Crystal record: Hf4CdC2As (P-6m2)

Hf4CdC2As was derived from Hf4SnC2As (P-6m2) by replacing Sn by Cd.

How was it computed?
VASP relaxed the cell in r2SCAN, with PBE PAW potentials (C, As, Cd, Hf_pv), a 520 eV cutoff, Gaussian smearing of 0.1 eV. A copy was also relaxed with PBEsol (VASP), the machine-learned potential MACE-MPA-0 and LDA (Quantum ESPRESSO).

Computing times, on virtual CPUs of a shared Intel Xeon server
Method | k-points | One run
r2SCAN (VASP) | 13×13×3 | not given
PBEsol (VASP) | 13×13×3 | not given
LDA (Quantum ESPRESSO) | 13×13×3 | 2.6 min on 8 CPUs
SCAN (VASP) | 13×13×3 | not given
rMGGAC (VASP) | 13×13×3 | not given
MACE-MPA-0 | n/a | under 1 s on 1 CPU
One run is the wall time to compute the 8-atom cell from scratch, at fixed geometry with those k-points, plus any analysis of its bands, orbitals and charges, which differs between methods.

The formation energy's elemental references include diamond-cubic C. Optical values are for the mean permittivity over polarisations, from direct transitions, broadened by 0.1 eV or more, and lack excitons, local fields and phonons. They have a k-mesh of their own (20×20×4), which can leave them a few per cent off. Free electrons have Gaussian fillings of 0.2 eV here, and an assumed damping of 0.1 eV. In tests on known metals, the reflectance of orange or red light was typically 5 points off, but up to 30 in coloured ones such as copper and gold. In tests on known crystals, the index and extinction at 193 nm were typically 0.1 off, and at times 0.6. The density of states is a broadened average over interpolated bands, and can be 20% or more from the value at the Fermi level itself.

What does the calculation predict?
Property | r2SCAN | PBEsol | MACE-MPA-0 | LDA
Formation energy (eV/atom) | −0.901 | −0.825 | −0.797 | −0.830
Volume per atom (Å³) | 16.66 | 16.30 | 16.81 | 15.91
Reflectance at 589 nm (%) | 44.1 | 46.6 | n/a | n/a
Refractive index at 589 nm | 2.91 | 2.65 | n/a | n/a
Extinction coefficient at 193 nm | 1.77 | 2.11 | n/a | n/a
Bulk modulus (GPa) | n/a | n/a | 128 | n/a
Density of states at E_F (states/eV per atom) | 0.44 | 0.55 | n/a | 0.56

It has no band gap in r2SCAN, and the states at the Fermi level are mainly Hf d.

What is known of its stability?
At 0 K, MACE-MPA-0 finds no imaginary vibration in a supercell of 32 atoms.

Where are the atoms?
The crystal is hexagonal (P-6m2). Its primitive cell in POSCAR format:
Hf4CdC2As
1.0
3.3507 0 0
-1.6754 2.9018 0
0 0 13.7089
C As Cd Hf
2 1 1 4
Direct
0.6667 0.3333 0.27
0.6667 0.3333 0.73
0.3333 0.6667 0.5
0 0 0
0 0 0.3608
0 0 0.6392
0.3333 0.6667 0.1815
0.3333 0.6667 0.8185